Relaxed structures from a DFT study of As on Ge's site in GeSe (Pnma)

They can include metastable forms and reference structures, such as a clean host or a free molecule. Learned potentials proposed many of the starting structures, and made any amorphous part.

A periodic cell (AsGe23Se24, charge +1), relaxed in r2SCAN+rVV10:
48
Lattice="0 -3.7969 -9.0978 0 -11.3908 0 -10.9665 0 -4.5489" pbc="T T T"
Se -9.223 -12.36 -11.512
Se -9.343 -8.507 -11.524
Se -9.211 -4.675 -11.489
Ge -6.886 -8.477 -10.871
Ge -6.719 -12.278 -10.763
Ge -6.703 -4.68 -10.728
Ge -1.37 -12.364 -9.583
Ge -1.37 -8.562 -9.601
Ge -1.399 -4.782 -9.574
Se -7.252 -10.375 -9.185
Se -7.282 -6.612 -9.167
Se -7.182 -2.786 -9.093
Se -3.84 -12.381 -9.024
Se -3.831 -8.593 -9.034
Se -3.872 -4.805 -9.024
Ge -9.725 -10.427 -8.538
Ge -9.77 -6.616 -8.515
Ge -9.678 -2.822 -8.529
Ge -4.137 -10.487 -7.344
Ge -4.155 -6.72 -7.342
Ge -4.156 -2.9 -7.338
Se -9.302 -12.298 -6.857
Se -9.359 -8.533 -6.855
Se -1.655 -10.479 -6.765
Se -1.668 -6.663 -6.77
Se -9.329 -4.713 -6.849
Se -1.668 -2.871 -6.773
Ge -6.798 -12.327 -6.364
Ge -6.848 -8.419 -6.386
Ge -6.808 -4.69 -6.329
Ge -1.344 -12.369 -5.078
Ge -1.313 -8.564 -5.103
Ge -1.343 -4.758 -5.096
Se -7.039 -10.376 -4.651
Se -7.143 -6.599 -4.647
Se -7.115 -2.801 -4.648
Se -3.8 -12.386 -4.477
Se -3.772 -8.595 -4.478
Se -3.8 -4.799 -4.487
Ge -9.619 -6.61 -4.129
Ge -9.598 -2.817 -4.132
As -9.37 -10.421 -3.992
Ge -4.114 -10.497 -2.802
Ge -4.139 -6.706 -2.813
Ge -4.153 -2.912 -2.811
Se -1.665 -10.478 -2.168
Se -1.671 -6.682 -2.179
Se -1.687 -2.865 -2.177

A periodic cell (AsGe23Se24, charge -1), relaxed in r2SCAN+rVV10:
48
Lattice="0 -3.7969 -9.0978 0 -11.3908 0 -10.9665 0 -4.5489" pbc="T T T"
Ge -9.651 -10.436 -12.925
Se -9.285 -8.392 -11.425
Se -9.258 -4.654 -11.443
Se -9.319 -12.084 -11.063
Ge -6.81 -8.393 -10.801
Ge -6.731 -4.637 -10.837
Ge -6.855 -12.163 -10.746
Ge -1.276 -12.346 -9.586
Ge -1.295 -8.567 -9.633
Ge -1.267 -4.805 -9.598
Se -7.167 -6.504 -9.148
Se -7.081 -2.784 -9.128
Se -3.779 -12.406 -9.047
Se -7.047 -10.221 -9.03
Se -3.774 -8.604 -9.042
Se -3.838 -4.812 -9.039
Ge -9.57 -10.441 -8.847
Ge -9.573 -2.832 -8.684
Ge -9.656 -6.591 -8.512
Ge -4.135 -10.519 -7.37
Ge -4.191 -6.713 -7.374
Ge -4.159 -2.928 -7.375
Se -9.299 -12.304 -7.096
Se -9.343 -8.45 -6.854
Se -9.318 -4.665 -6.879
Se -1.663 -10.464 -6.723
Se -1.715 -6.68 -6.72
Se -1.672 -2.902 -6.745
Ge -6.849 -12.31 -6.478
Ge -6.942 -8.435 -6.248
Ge -6.87 -4.716 -6.216
Ge -1.32 -12.395 -5.078
Ge -1.343 -8.555 -5.034
Ge -1.365 -4.781 -5.048
Se -7.282 -10.47 -4.703
Se -7.154 -2.728 -4.669
Se -3.804 -12.384 -4.497
Se -7.195 -6.567 -4.475
Se -3.855 -4.822 -4.495
Se -3.819 -8.626 -4.444
As -9.628 -10.704 -4.2
Ge -9.606 -2.694 -4.035
Ge -4.078 -10.541 -2.758
Ge -4.167 -6.724 -2.788
Ge -4.169 -2.91 -2.83
Se -1.597 -10.482 -2.155
Se -1.67 -6.68 -2.192
Se -1.681 -2.895 -2.222

A periodic cell (AsGe23Se24, atomic moments summing to 0.6 μB), relaxed in r2SCAN+rVV10:
48
Lattice="0 -3.7969 -9.0978 0 -11.3908 0 -10.9665 0 -4.5489" pbc="T T T"
Ge -9.663 -6.602 -12.964
Se -9.209 -12.335 -11.496
Se -9.217 -8.573 -11.405
Se -9.286 -4.834 -11.177
Ge -6.686 -12.324 -10.774
Ge -6.713 -8.546 -10.827
Ge -6.796 -4.725 -10.778
Ge -1.278 -12.354 -9.624
Ge -1.301 -8.572 -9.604
Ge -1.317 -4.781 -9.567
Se -7.12 -10.44 -9.142
Se -7.011 -6.667 -9.117
Se -7.1 -2.808 -9.098
Se -3.753 -12.393 -9.004
Se -3.764 -8.601 -9.006
Se -3.784 -4.796 -8.998
Ge -9.521 -6.591 -8.812
Ge -9.614 -10.415 -8.556
Ge -9.599 -2.812 -8.601
Ge -4.104 -10.509 -7.33
Ge -4.124 -6.713 -7.333
Ge -4.114 -2.903 -7.314
Se -9.328 -4.745 -6.993
Se -9.314 -12.309 -6.861
Se -9.302 -8.507 -6.926
Se -1.631 -10.468 -6.708
Se -1.641 -6.685 -6.708
Se -1.632 -2.868 -6.73
Ge -6.851 -8.465 -6.375
Ge -6.854 -12.321 -6.296
Ge -6.876 -4.652 -6.328
Ge -1.298 -4.761 -5.052
Ge -1.333 -12.37 -5.031
Ge -1.324 -8.573 -5.018
Se -7.128 -6.595 -4.673
Se -7.12 -10.374 -4.62
Se -7.215 -2.798 -4.602
Se -3.798 -8.605 -4.454
Se -3.771 -4.797 -4.468
Se -3.805 -12.382 -4.45
As -9.462 -10.256 -4.094
Ge -9.568 -6.614 -4.058
Ge -4.107 -10.498 -2.757
Ge -4.122 -6.7 -2.789
Ge -4.126 -2.917 -2.788
Se -1.627 -10.483 -2.174
Se -1.646 -6.666 -2.197
Se -1.65 -2.865 -2.16

A periodic cell (AsGe23Se24, atomic moments summing to 0.6 μB), relaxed in r2SCAN+rVV10:
48
Lattice="0 -3.7969 -9.0978 0 -11.3908 0 -10.9665 0 -4.5489" pbc="T T T"
Ge -9.64 -10.391 -12.973
Se -9.264 -8.403 -11.419
Se -9.206 -4.681 -11.449
Se -9.324 -12.125 -11.182
Ge -6.788 -8.415 -10.791
Ge -6.687 -4.634 -10.761
Ge -6.863 -12.165 -10.74
Ge -1.298 -12.335 -9.551
Ge -1.301 -8.551 -9.569
Ge -1.321 -4.769 -9.56
Se -7.15 -6.531 -9.12
Se -7.105 -2.76 -9.102
Se -3.782 -12.373 -9.002
Se -7.098 -10.262 -9.048
Se -3.776 -8.578 -8.993
Se -3.811 -4.782 -8.99
Ge -9.605 -10.404 -8.656
Ge -9.588 -2.816 -8.593
Ge -9.639 -6.591 -8.497
Ge -4.118 -10.488 -7.321
Ge -4.13 -6.694 -7.312
Ge -4.126 -2.885 -7.32
Se -9.278 -12.297 -6.961
Se -9.286 -4.677 -6.852
Se -9.321 -8.492 -6.844
Se -1.647 -10.439 -6.696
Se -1.65 -6.652 -6.7
Se -1.643 -2.864 -6.707
Ge -6.81 -12.323 -6.386
Ge -6.875 -8.398 -6.27
Ge -6.814 -4.702 -6.238
Ge -1.299 -12.35 -5.035
Ge -1.304 -8.538 -5.017
Ge -1.32 -4.753 -5.025
Se -7.141 -10.417 -4.657
Se -7.117 -2.769 -4.622
Se -3.779 -12.367 -4.454
Se -7.173 -6.565 -4.519
Se -3.782 -8.581 -4.433
Se -3.796 -4.784 -4.447
As -9.464 -10.567 -4.054
Ge -9.583 -2.772 -4.045
Ge -4.088 -10.492 -2.759
Ge -4.132 -6.692 -2.76
Ge -4.127 -2.885 -2.78
Se -1.651 -2.861 -2.156
Se -1.626 -10.453 -2.124
Se -1.65 -6.656 -2.142

A periodic cell (AsGe23Se24, charge -1), relaxed in r2SCAN+rVV10:
48
Lattice="0 -3.7969 -9.0978 0 -11.3908 0 -10.9665 0 -4.5489" pbc="T T T"
Ge -9.697 -10.432 -12.9
Se -9.309 -12.366 -11.394
Se -9.333 -8.505 -11.261
Se -9.324 -4.737 -11.126
Ge -6.878 -12.283 -10.901
Ge -6.829 -8.44 -10.888
Ge -6.868 -4.711 -10.796
Ge -1.268 -8.533 -9.602
Ge -1.443 -4.746 -9.631
Se -6.959 -10.347 -9.214
Ge -9.467 -10.318 -9.061
Se -7.027 -6.642 -9.092
Se -7.062 -2.79 -9.13
Se -3.735 -12.365 -9.035
Se -3.77 -8.556 -9.034
Se -3.863 -4.772 -8.994
Ge -9.544 -6.599 -8.779
Ge -9.545 -2.881 -8.639
Ge -4.168 -10.481 -7.399
Ge -4.19 -6.709 -7.322
Ge -4.149 -2.845 -7.341
Se -8.858 -12.195 -7.197
Se -9.387 -8.577 -7.038
Se -9.309 -4.728 -6.947
Se -1.704 -10.434 -6.697
Se -1.706 -6.637 -6.709
Se -1.676 -2.848 -6.731
Ge -7.02 -8.52 -6.319
Ge -6.892 -4.725 -6.25
Ge -6.294 -12.325 -6.118
Ge -1.344 -12.344 -5.066
As -9.586 -11.397 -5.028
Ge -1.378 -8.518 -5.017
Ge -1.375 -4.741 -5.029
Se -7.296 -10.502 -4.628
Se -7.277 -6.618 -4.592
Se -7.131 -2.792 -4.572
Se -3.878 -12.357 -4.458
Se -3.857 -8.574 -4.463
Se -3.852 -4.766 -4.487
Ge -9.594 -2.393 -4.062
Ge -4.192 -6.677 -2.788
Ge -4.21 -2.909 -2.773
Ge -4.173 -10.449 -2.75
Se -1.686 -10.451 -2.205
Se -1.69 -6.636 -2.181
Se -1.68 -2.842 -2.198
Ge -1.216 -8.527 -0.533

A periodic cell (AsGe23Se24, charge -1), relaxed in r2SCAN+rVV10:
48
Lattice="0 -3.7969 -9.0978 0 -11.3908 0 -10.9665 0 -4.5489" pbc="T T T"
Ge -9.784 -6.688 -12.902
Se -8.989 -12.323 -11.551
Se -9.19 -8.689 -11.429
Ge -7.306 -4.407 -11.219
Se -9.71 -5.068 -11
Ge -6.585 -12.251 -10.666
Ge -6.746 -8.423 -10.687
Ge -1.326 -12.4 -9.561
Ge -1.304 -8.549 -9.583
Ge -1.374 -4.775 -9.52
Se -7.212 -2.823 -9.2
Se -7.144 -6.579 -9.06
Se -3.801 -12.393 -8.97
Se -7.076 -10.396 -9.013
Se -3.781 -8.61 -9.008
Se -3.852 -4.779 -8.997
Ge -9.625 -6.67 -8.66
Ge -9.67 -2.75 -8.572
Ge -9.576 -10.411 -8.527
Ge -4.21 -6.729 -7.353
Ge -4.045 -10.49 -7.294
Ge -4.149 -2.908 -7.272
Se -9.421 -4.702 -6.948
Se -9.323 -12.296 -6.837
Se -9.332 -8.601 -6.783
Ge -6.827 -8.257 -6.761
Se -1.566 -10.473 -6.72
Se -1.745 -6.68 -6.682
Se -1.652 -2.889 -6.72
Ge -6.843 -12.363 -6.393
Ge -6.97 -4.515 -6.315
Ge -1.299 -12.394 -5.037
Se -6.668 -10.246 -5.042
Ge -1.23 -8.561 -5.026
Ge -1.374 -4.754 -5.011
Se -7.063 -6.545 -4.799
Se -3.773 -12.408 -4.478
Se -3.709 -8.586 -4.455
Se -3.863 -4.778 -4.46
Se -7.309 -2.705 -4.514
Ge -9.465 -6.689 -4.148
As -8.722 -10.538 -3.815
Ge -4.188 -10.502 -2.831
Ge -4.133 -6.711 -2.795
Ge -4.203 -2.896 -2.772
Se -1.71 -10.489 -2.14
Se -1.674 -6.689 -2.124
Se -1.712 -2.856 -2.137

A periodic cell (AsGe47Se48, charge +1), relaxed in r2SCAN+rVV10:
96
Lattice="-10.9665 0 9.0978 10.9665 0 9.0978 0 11.3908 9.0978" pbc="T T T"
Se -1.616 0.951 2.305
Ge -1.366 2.845 4.011
Se 3.862 0.959 4.538
Ge 1.343 0.959 5.123
Ge 1.333 4.735 5.112
Ge -4.116 0.95 6.288
Se 1.632 2.852 6.814
Se 1.63 6.641 6.788
Se -1.617 0.951 6.852
Se -1.623 4.745 6.858
Ge 4.142 2.853 7.383
Ge -1.35 2.846 8.558
Ge -1.357 6.644 8.56
Se -7.064 0.962 9.042
Se 3.856 0.962 9.084
Se -3.85 2.841 9.148
Se 7.104 2.852 9.138
Se 3.854 4.753 9.074
Se -3.851 6.645 9.137
Ge 1.349 4.753 9.64
Ge 1.362 8.526 9.567
As -9.42 0.959 9.704
Ge 1.352 0.96 9.655
Ge 6.846 0.949 10.841
Ge -4.112 4.749 10.839
Ge 6.85 4.748 10.844
Ge -4.118 8.541 10.842
Ge -4.08 0.951 10.862
Se -9.292 2.822 11.291
Se 1.626 6.683 11.32
Se 1.673 10.487 11.292
Se -1.598 0.95 11.42
Se 1.628 2.864 11.352
Se -1.62 4.749 11.412
Se -1.616 8.548 11.409
Ge 4.128 2.864 11.915
Ge -6.841 6.647 11.901
Ge 4.127 6.665 11.904
Ge -6.744 2.846 11.954
Ge 4.224 10.465 11.955
Ge -1.354 2.855 13.119
Ge -1.354 6.65 13.11
Ge -1.369 10.446 13.11
Se 3.852 0.959 13.614
Se -7.129 4.742 13.6
Se 3.84 4.769 13.616
Se -7.123 8.539 13.616
Se 3.833 8.568 13.601
Se 7.11 2.849 13.684
Se -3.859 2.852 13.686
Se 7.112 6.644 13.685
Se -3.853 6.65 13.686
Se -3.859 10.441 13.685
Ge 1.358 0.961 14.176
Ge 1.34 4.771 14.186
Ge 1.328 8.574 14.214
Ge -4.134 0.952 15.389
Ge 6.848 4.748 15.386
Ge -4.125 4.752 15.388
Ge -4.12 8.543 15.387
Ge 6.837 8.54 15.386
Se 1.621 2.861 15.889
Se 1.627 6.668 15.891
Se 1.632 10.458 15.914
Se -1.634 0.951 15.957
Se -1.626 4.747 15.961
Se -1.622 8.547 15.956
Se 9.337 8.544 15.958
Ge 4.116 2.912 16.403
Ge -6.823 6.622 16.448
Ge 4.14 6.693 16.449
Ge -6.855 10.406 16.404
Ge 4.141 10.46 16.483
Ge -1.378 2.852 17.66
Ge -1.359 6.648 17.66
Ge -1.351 10.445 17.657
Ge 9.588 10.44 17.659
Se 3.862 4.773 18.131
Se -7.105 8.538 18.129
Se -3.852 6.648 18.238
Se 3.854 8.557 18.174
Se 7.103 10.44 18.235
Se -3.851 10.454 18.245
Ge 1.363 4.782 18.663
Ge 1.35 8.559 18.74
Ge -4.114 8.545 19.936
Se 1.626 6.625 20.416
Se 1.629 10.448 20.45
Se -1.617 4.746 20.507
Se -1.622 8.542 20.512
Ge 4.13 10.445 21.013
Ge -1.353 6.642 22.211
Ge -1.358 10.436 22.22
Se -3.862 10.442 22.784
Ge 1.343 8.539 23.282
Se 1.618 10.451 24.986

A periodic cell (AsGe47Se48, charge -1), relaxed in r2SCAN+rVV10:
96
Lattice="-10.9665 0 9.0978 10.9665 0 9.0978 0 11.3908 9.0978" pbc="T T T"
Se -1.623 0.935 2.305
Ge -1.347 2.834 3.996
Se 3.835 0.985 4.503
Ge 1.35 0.987 5.068
Ge 1.376 4.77 5.112
Ge -4.088 0.958 6.29
Se 1.638 2.874 6.803
Se 1.621 6.67 6.811
Se -1.592 0.941 6.859
Se -1.595 4.748 6.858
Ge 4.137 2.867 7.364
Ge -1.279 2.846 8.555
Ge -1.33 6.653 8.559
Se -6.74 1.09 8.693
Se 3.87 0.945 9.032
Se 7.122 2.834 9.145
Se -3.766 2.86 9.122
Se 3.879 4.754 9.079
Se -3.838 6.629 9.117
Ge 1.374 0.932 9.606
Ge 1.38 4.727 9.636
Ge 1.241 8.535 9.828
As -8.819 0.808 10.015
Ge -4.119 0.95 10.794
Ge -4.096 4.738 10.825
Ge 6.855 4.739 10.848
Ge -4.18 8.522 10.808
Ge 6.853 0.938 10.852
Se 1.63 2.819 11.321
Se -9.213 2.857 11.286
Se -1.625 0.945 11.42
Se -1.605 4.742 11.429
Se 1.644 6.571 11.359
Se -1.701 8.518 11.442
Se 1.316 10.097 11.831
Ge 4.12 2.851 11.897
Ge -6.833 6.652 11.882
Ge -6.769 2.929 12.006
Ge 4.158 6.707 11.993
Ge -1.342 2.839 13.118
Ge -1.34 6.636 13.145
Ge -1.408 10.44 13.125
Se 3.87 0.929 13.595
Se 3.831 4.729 13.584
Se -7.124 8.531 13.576
Se -3.846 2.837 13.699
Se 7.13 2.845 13.669
Se -7.085 4.83 13.67
Se -3.848 6.625 13.712
Se 7.15 6.638 13.668
Se 3.929 8.463 13.743
Se -3.915 10.434 13.699
Ge 1.369 0.935 14.138
Ge 1.466 8.483 14.101
Ge 1.32 4.742 14.263
Ge -4.114 0.923 15.388
Ge -4.122 4.729 15.41
Ge 6.865 4.743 15.374
Ge -4.12 8.529 15.411
Ge 6.829 8.543 15.355
Se 1.62 10.44 15.815
Se 1.656 2.791 15.869
Se -1.618 0.938 15.976
Se -1.623 4.724 15.99
Se 1.614 6.533 16.042
Se -1.613 8.529 15.959
Se 9.347 8.546 15.962
Ge 4.178 3.012 16.175
Ge -6.837 10.378 16.345
Ge 4.114 6.664 16.358
Ge 4.109 10.449 16.383
Ge -6.863 6.723 16.544
Ge -1.336 2.827 17.696
Ge -1.363 6.643 17.675
Ge -1.303 10.421 17.653
Ge 9.637 10.428 17.686
Se 3.963 4.702 18.095
Se 3.885 8.56 18.093
Se -3.866 6.644 18.24
Se -7.183 8.646 18.23
Se -3.802 10.431 18.214
Se 7.123 10.434 18.24
Ge 1.473 4.74 18.538
Ge 1.397 8.524 18.663
Ge -4.147 8.552 19.937
Se 1.662 6.595 20.325
Se 1.64 10.417 20.394
Se -1.6 4.738 20.491
Se -1.629 8.539 20.507
Ge -7.25 10.815 20.682
Ge 4.133 10.43 20.978
Ge -1.317 6.641 22.186
Ge -1.366 10.432 22.22
Se -3.865 10.442 22.755
Ge 1.34 8.555 23.283
Se 1.63 10.461 24.963

A periodic cell (AsGe47Se48, atomic moments summing to 0.6 μB), relaxed in r2SCAN+rVV10:
96
Lattice="-10.9665 0 9.0978 10.9665 0 9.0978 0 11.3908 9.0978" pbc="T T T"
Se -1.616 0.951 2.282
Ge -1.359 2.847 3.987
Se 3.869 0.953 4.51
Ge 1.366 0.968 5.05
Ge 1.329 4.755 5.101
Ge -4.127 0.951 6.258
Se -1.632 0.95 6.836
Se 1.626 2.857 6.784
Se -1.623 4.745 6.843
Se 1.619 6.654 6.783
Ge 4.127 2.859 7.343
Ge -1.357 2.843 8.539
Ge -1.348 6.646 8.548
Se 3.853 0.946 9.025
Se -7.143 1 9.022
Se -3.857 2.843 9.126
Se 7.112 2.85 9.116
Se 3.859 4.752 9.056
Se -3.852 6.643 9.109
As -9.506 1.166 9.544
Ge 1.359 0.946 9.605
Ge 1.362 4.747 9.627
Ge 1.313 8.581 9.748
Ge -4.097 0.954 10.847
Ge 6.851 0.95 10.817
Ge 6.842 4.75 10.812
Ge -4.123 4.752 10.814
Ge -4.137 8.541 10.807
Se 1.634 2.835 11.311
Se -9.315 2.866 11.266
Se 1.643 6.617 11.348
Se -1.607 0.951 11.392
Se -1.626 4.75 11.389
Se -1.638 8.544 11.386
Se 1.586 10.335 11.547
Ge -6.777 2.837 11.918
Ge 4.137 2.836 11.875
Ge 4.158 6.644 11.893
Ge -6.846 6.651 11.881
Ge 4.07 10.405 11.916
Ge -1.351 2.857 13.092
Ge -1.356 6.648 13.094
Ge -1.351 10.444 13.082
Se 3.866 0.931 13.575
Se -7.137 4.746 13.573
Se 3.878 4.738 13.575
Se -7.126 8.541 13.594
Se 3.914 8.508 13.64
Se -3.855 2.852 13.665
Se 7.113 2.85 13.658
Se -3.862 6.65 13.669
Se 7.127 6.646 13.67
Se -3.857 10.443 13.657
Ge 1.37 0.959 14.13
Ge 1.372 4.771 14.123
Ge 1.393 8.581 14.058
Ge -4.122 0.949 15.365
Ge 6.844 4.747 15.364
Ge -4.131 4.752 15.368
Ge -4.132 8.55 15.365
Ge 6.85 8.548 15.369
Se 1.642 2.867 15.809
Se 1.621 6.638 15.844
Se 1.62 10.447 15.817
Se -1.621 0.953 15.938
Se -1.631 4.754 15.927
Se -1.638 8.547 15.935
Se 9.351 8.547 15.947
Ge 4.138 2.905 16.372
Ge 4.097 6.661 16.394
Ge -6.879 10.42 16.438
Ge 4.114 10.448 16.402
Ge -6.848 6.666 16.47
Ge -1.355 2.857 17.628
Ge -1.36 6.651 17.63
Ge -1.371 10.44 17.635
Ge 9.607 10.44 17.652
Se 3.876 4.753 18.116
Se 3.852 8.555 18.105
Se -3.86 6.649 18.207
Se -7.15 8.565 18.166
Se 7.109 10.441 18.212
Se -3.873 10.459 18.224
Ge 1.378 4.783 18.643
Ge 1.36 8.559 18.683
Ge -4.143 8.545 19.913
Se 1.632 6.653 20.375
Se 1.635 10.438 20.402
Se -1.623 4.747 20.48
Se -1.634 8.546 20.478
Ge 4.134 10.424 20.975
Ge -1.347 6.648 22.174
Ge -1.349 10.435 22.187
Se -3.845 10.444 22.761
Ge 1.34 8.55 23.275
Se 1.611 10.464 24.966

A periodic cell (AsGe47Se48, charge -1), relaxed in r2SCAN+rVV10:
96
Lattice="-10.9665 0 9.0978 10.9665 0 9.0978 0 11.3908 9.0978" pbc="T T T"
Se -1.565 0.936 2.271
Ge -1.246 2.836 3.965
Se 3.902 0.974 4.581
Ge 1.402 4.72 5.028
Ge 1.4 0.972 5.077
Ge -4.1 0.945 6.243
Se 1.631 2.873 6.797
Se 1.626 6.65 6.79
Se -1.61 0.937 6.869
Se -1.588 4.727 6.893
Ge 4.122 2.881 7.351
Ge -1.354 2.829 8.592
Ge -1.31 6.624 8.611
As -9.544 0.005 8.936
Se 3.897 0.938 9.027
Se -7.187 0.834 9.096
Se 7.152 2.835 9.138
Se 3.874 4.776 9.072
Se -3.839 6.629 9.132
Se -3.872 2.817 9.156
Ge 1.409 0.954 9.59
Ge 1.389 8.928 9.636
Ge 1.377 4.817 9.731
Ge -4.131 4.738 10.841
Ge 6.844 4.734 10.825
Ge -4.114 0.952 10.9
Ge 6.899 0.965 10.873
Ge -4.102 8.511 10.854
Se 1.673 2.823 11.308
Se -1.602 0.934 11.41
Se -9.368 2.83 11.417
Se -1.601 4.722 11.386
Se -1.595 8.524 11.382
Se 1.651 6.57 11.489
Se 1.558 10.373 11.71
Ge -6.943 2.861 11.909
Ge 4.189 2.871 11.857
Ge -6.824 6.642 11.921
Ge 4.106 6.592 11.961
Ge 4.043 10.424 11.996
Ge -1.32 2.842 13.107
Ge -1.285 6.622 13.083
Ge -1.3 10.427 13.079
Se 3.929 0.969 13.519
Se -7.098 8.563 13.603
Se -3.829 2.847 13.679
Se 7.182 2.845 13.671
Se 3.945 4.671 13.667
Se -7.058 4.777 13.651
Se -3.813 6.624 13.676
Se 7.162 6.627 13.708
Se 3.939 8.487 13.707
Se -3.832 10.428 13.654
Ge 1.428 1.047 14.066
Ge 1.424 4.758 14.13
Ge 1.413 8.539 14.078
Ge -4.122 0.951 15.372
Ge -4.091 4.739 15.399
Ge 6.882 4.721 15.403
Ge -4.079 8.527 15.358
Ge 6.881 8.525 15.399
Se -1.612 0.944 15.942
Se 1.627 2.821 15.864
Se 1.625 6.594 15.885
Se 1.609 10.423 15.857
Se -1.591 4.733 15.968
Se -1.592 8.533 15.958
Se 9.396 8.539 15.978
Ge 4.082 6.574 16.44
Ge 4.098 10.414 16.406
Ge 4.084 2.801 16.498
Ge -6.85 6.669 16.478
Ge -6.381 10.393 16.604
Ge -1.342 10.428 17.642
Ge 9.566 10.453 17.63
Ge -1.288 2.837 17.672
Ge -1.32 6.632 17.671
Se 3.876 8.512 18.123
Se 3.856 4.695 18.203
Se -3.843 6.635 18.218
Se -7.072 8.558 18.215
Se -3.878 10.435 18.266
Se 7.11 10.436 18.259
Ge 1.388 8.511 18.715
Ge 1.354 4.643 18.849
Ge -4.148 8.493 19.955
Se 1.643 10.436 20.393
Se -1.601 4.752 20.488
Se 1.636 6.664 20.464
Se -1.621 8.538 20.503
Ge 4.138 10.426 20.952
Ge -1.307 6.637 22.189
Ge -1.341 10.431 22.219
Se -3.843 10.424 22.781
Ge 1.358 8.467 23.265
Se 1.914 10.548 24.794

A periodic cell (AsGe23Se24, charge -1), relaxed in r2SCAN+rVV10:
48
Lattice="0 -3.7969 -9.0978 0 -11.3908 0 -10.9665 0 -4.5489" pbc="T T T"
Ge -9.686 -6.578 -12.875
Se -9.238 -8.498 -11.319
Se -9.309 -4.686 -11.26
Se -9.366 -12.308 -11.239
Ge -6.832 -12.324 -10.825
Ge -6.789 -8.45 -10.835
Ge -6.85 -4.639 -10.833
Ge -1.434 -12.363 -9.608
Ge -1.283 -8.549 -9.596
Ge -1.274 -4.763 -9.58
Se -7.066 -10.43 -9.17
Ge -9.505 -6.538 -9.071
Se -6.985 -6.542 -9.12
Se -7.123 -2.779 -9.099
Se -3.862 -12.391 -9.005
Se -3.783 -8.579 -9.026
Se -3.774 -4.781 -9.009
Ge -9.546 -10.382 -8.702
Ge -9.626 -2.812 -8.601
Ge -4.162 -6.702 -7.356
Ge -4.184 -10.467 -7.34
Ge -4.187 -2.927 -7.316
Se -9.197 -8.451 -7.192
Se -9.378 -4.753 -7.005
Se -9.38 -12.262 -6.921
Se -1.702 -10.464 -6.719
Se -1.683 -6.669 -6.695
Se -1.71 -2.858 -6.715
Ge -6.76 -8.48 -6.427
Ge -6.986 -4.658 -6.295
Ge -6.979 -12.264 -6.248
Ge -1.397 -12.358 -5.035
Ge -1.357 -8.582 -5.028
Ge -1.35 -4.742 -5.036
Se -7.19 -6.662 -4.691
Se -7.291 -10.277 -4.642
Se -7.276 -2.771 -4.575
Se -3.885 -12.368 -4.476
Se -3.843 -8.593 -4.478
Se -3.829 -4.787 -4.465
As -9.637 -9.582 -4.348
Ge -9.637 -7.038 -4.246
Ge -4.171 -10.491 -2.771
Ge -4.168 -6.697 -2.796
Ge -4.192 -2.899 -2.784
Se -1.674 -10.457 -2.181
Se -1.685 -6.671 -2.178
Se -1.699 -2.855 -2.165

A periodic cell (AsGe47Se48, charge -1), relaxed in r2SCAN+rVV10:
96
Lattice="-10.9665 0 9.0978 10.9665 0 9.0978 0 11.3908 9.0978" pbc="T T T"
Se -1.614 0.937 2.337
Ge -1.346 2.836 4.035
Se 3.896 0.935 4.597
Ge 1.389 0.941 5.101
Ge 1.383 4.782 5.136
Ge -4.111 0.946 6.304
Se 1.627 2.859 6.825
Se 1.627 6.691 6.816
Se -1.617 0.952 6.896
Se -1.614 4.739 6.898
Ge 4.119 2.856 7.368
Ge -1.344 2.844 8.596
Ge -1.342 6.639 8.602
Se -7.19 1.102 9.037
Se 3.876 0.934 9.062
Se 3.877 4.775 9.071
Se -3.85 2.84 9.17
Se 7.098 2.839 9.191
Se -3.853 6.635 9.157
As -9.544 1.754 9.422
Ge 1.387 0.935 9.632
Ge 1.387 4.777 9.642
Ge 1.329 8.661 9.785
Ge -4.104 0.948 10.886
Ge 6.862 0.92 10.894
Ge -4.12 4.745 10.864
Ge 6.855 4.761 10.882
Ge -4.133 8.533 10.859
Se 1.647 2.851 11.322
Se -1.605 0.946 11.436
Se -1.617 4.745 11.441
Se 1.658 6.647 11.354
Se -1.621 8.527 11.433
Se 1.605 10.419 11.516
Se -9.386 2.872 11.611
Ge 4.155 2.853 11.846
Ge -6.909 6.68 11.94
Ge 4.17 6.688 11.89
Ge 4.043 10.428 11.937
Ge -6.848 2.856 12.012
Ge -1.341 2.847 13.138
Ge -1.333 6.641 13.142
Ge -1.298 10.427 13.127
Se 3.929 0.939 13.542
Se 3.926 4.763 13.543
Se -3.841 2.845 13.717
Se 7.118 2.845 13.7
Se -7.085 4.773 13.685
Se -3.832 6.64 13.729
Se 7.16 6.65 13.704
Se 3.928 8.516 13.667
Se -7.059 8.59 13.672
Se -3.815 10.432 13.715
Ge 1.428 0.923 14.029
Ge 1.42 4.808 14.037
Ge 1.411 8.571 14.107
Ge -4.114 0.932 15.413
Ge -4.109 4.747 15.426
Ge 6.857 4.751 15.393
Ge -4.101 8.543 15.427
Ge 6.87 8.538 15.413
Se 1.737 2.859 15.624
Se 1.62 6.607 15.838
Se 1.633 10.417 15.891
Se -1.615 0.947 15.993
Se -1.607 4.732 15.999
Se -1.608 8.539 16.008
Se 9.363 8.543 16.006
Ge 4.238 2.887 16.352
Ge 4.081 6.626 16.444
Ge -6.851 6.716 16.496
Ge 4.113 10.396 16.471
Ge -6.928 10.5 16.477
Ge -1.406 2.834 17.682
Ge -1.313 6.641 17.714
Ge -1.358 10.443 17.701
Ge 9.655 10.435 17.715
Se 3.859 4.677 18.112
Se 3.851 8.495 18.174
Se -7.141 8.621 18.188
Se -3.839 6.642 18.262
Se 7.133 10.434 18.271
Se -3.871 10.457 18.261
Ge 1.377 4.325 18.55
Ge 1.355 8.469 18.823
Ge -4.143 8.543 19.952
Se 1.664 10.446 20.436
Se -1.616 4.738 20.521
Se 1.623 6.69 20.548
Se -1.626 8.548 20.513
Ge 4.171 10.412 20.987
Ge -1.292 6.645 22.202
Ge -1.324 10.431 22.225
Se -3.823 10.438 22.807
Ge 1.397 8.551 23.242
Se 1.6 10.507 24.948
